Relaxed structures: TiO2

Biaxial strain was applied to TiO2 in the (100) plane. Positive strain is tensile. The atoms and the rest of the lattice relaxed, so that the only stress is the imposed one.

TiO2 (Pnma), relaxed in PBEsol+U (VASP):
{"group": "Pnma", "cell": {"a": 9.605, "b": 3.003, "c": 4.875}, "sites": [["O", "4c", 0.0348, 0.75, 0.1999], ["O", "4c", 0.2271, 0.75, 0.8342], ["Ti", "4c", 0.1367, 0.25, 0.0366]]}

TiO2 (Pnma), -1.2% biaxial strain in the (100) plane, relaxed in r2SCAN (our DFT code):
{"group": "Pnma", "cell": {"a": 9.502, "b": 2.924, "c": 4.828}, "sites": [["O", "4c", 0.0265, 0.75, 0.2114], ["O", "4c", 0.2331, 0.75, 0.875], ["Ti", "4c", 0.1359, 0.25, 0.0861]]}

TiO2 (Pnma), -1.2% biaxial strain in the (100) plane, relaxed in PBEsol (our DFT code):
{"group": "Pnma", "cell": {"a": 9.498, "b": 2.91, "c": 4.839}, "sites": [["O", "4c", 0.0287, 0.75, 0.209], ["O", "4c", 0.231, 0.75, 0.8619], ["Ti", "4c", 0.1363, 0.25, 0.0741]]}

TiO2 (Pnma), -1.2% biaxial strain in the (100) plane, relaxed in HSE06 (our DFT code):
{"group": "Pnma", "cell": {"a": 9.524, "b": 2.918, "c": 4.834}, "sites": [["O", "4c", 0.0321, 0.75, 0.2039], ["O", "4c", 0.2296, 0.75, 0.8525], ["Ti", "4c", 0.1371, 0.25, 0.066]]}

TiO2 (Pnma), +1.2% biaxial strain in the (100) plane, relaxed in r2SCAN (our DFT code):
{"group": "Pnma", "cell": {"a": 9.318, "b": 2.995, "c": 4.945}, "sites": [["O", "4c", 0.0272, 0.75, 0.203], ["O", "4c", 0.2367, 0.75, 0.8782], ["Ti", "4c", 0.1373, 0.25, 0.0847]]}

TiO2 (Pnma), +1.2% biaxial strain in the (100) plane, relaxed in PBEsol (our DFT code):
{"group": "Pnma", "cell": {"a": 9.296, "b": 2.981, "c": 4.957}, "sites": [["O", "4c", 0.0284, 0.75, 0.2012], ["O", "4c", 0.2355, 0.75, 0.8703], ["Ti", "4c", 0.1376, 0.25, 0.076]]}

TiO2 (Pnma), +1.2% biaxial strain in the (100) plane, relaxed in HSE06 (our DFT code):
{"group": "Pnma", "cell": {"a": 9.34, "b": 2.989, "c": 4.952}, "sites": [["O", "4c", 0.0328, 0.75, 0.1953], ["O", "4c", 0.2329, 0.75, 0.8556], ["Ti", "4c", 0.1385, 0.25, 0.0642]]}

TiO2 (Pnma), +2.4% biaxial strain in the (100) plane, relaxed in r2SCAN (our DFT code):
{"group": "Pnma", "cell": {"a": 9.241, "b": 3.03, "c": 5.004}, "sites": [["O", "4c", 0.0285, 0.75, 0.1981], ["O", "4c", 0.2376, 0.75, 0.8754], ["Ti", "4c", 0.1382, 0.25, 0.0809]]}

TiO2 (Pnma), +2.4% biaxial strain in the (100) plane, relaxed in PBEsol (our DFT code):
{"group": "Pnma", "cell": {"a": 9.221, "b": 3.016, "c": 5.015}, "sites": [["O", "4c", 0.0302, 0.75, 0.1958], ["O", "4c", 0.2363, 0.75, 0.8662], ["Ti", "4c", 0.1386, 0.25, 0.0707]]}

TiO2 (Pnma), +2.4% biaxial strain in the (100) plane, relaxed in vdW-DF3-opt1 (Quantum ESPRESSO):
{"group": "Pnma", "cell": {"a": 9.163, "b": 3.024, "c": 4.982}, "sites": [["O", "4c", 0.0233, 0.75, 0.2042], ["O", "4c", 0.2407, 0.75, 0.8928], ["Ti", "4c", 0.1368, 0.25, 0.0933]]}

TiO2 (Pnma), +2.4% biaxial strain in the (100) plane, relaxed in PBEsol+U (VASP):
{"group": "Pnma", "cell": {"a": 9.42, "b": 3.075, "c": 4.989}, "sites": [["O", "4c", 0.0352, 0.75, 0.192], ["O", "4c", 0.23, 0.75, 0.8392], ["Ti", "4c", 0.1386, 0.25, 0.0361]]}

TiO2 (Pnma), +2.4% biaxial strain in the (100) plane, relaxed in HSE06 (our DFT code):
{"group": "Pnma", "cell": {"a": 9.258, "b": 3.025, "c": 5.011}, "sites": [["O", "4c", 0.034, 0.75, 0.1901], ["O", "4c", 0.2339, 0.75, 0.8529], ["Ti", "4c", 0.1394, 0.25, 0.0601]]}

TiO2 (Pnma), +2.4% biaxial strain in the (100) plane, other dimensions held, relaxed in r2SCAN (our DFT code):
{"group": "Pnma", "cell": {"a": 9.405, "b": 3.03, "c": 5.004}, "sites": [["O", "4c", 0.0341, 0.75, 0.1935], ["O", "4c", 0.233, 0.75, 0.8541], ["Ti", "4c", 0.1389, 0.25, 0.0667]]}

TiO2 (Pnma), +2.4% biaxial strain in the (100) plane, other dimensions held, relaxed in PBEsol (our DFT code):
{"group": "Pnma", "cell": {"a": 9.387, "b": 3.016, "c": 5.015}, "sites": [["O", "4c", 0.0359, 0.75, 0.1905], ["O", "4c", 0.2314, 0.75, 0.8435], ["Ti", "4c", 0.1392, 0.25, 0.0551]]}

TiO2 (Pnma), +2.4% biaxial strain in the (100) plane, other dimensions held, relaxed in HSE06 (our DFT code):
{"group": "Pnma", "cell": {"a": 9.428, "b": 3.025, "c": 5.011}, "sites": [["O", "4c", 0.0386, 0.75, 0.1856], ["O", "4c", 0.2302, 0.75, 0.8361], ["Ti", "4c", 0.1398, 0.25, 0.0505]]}
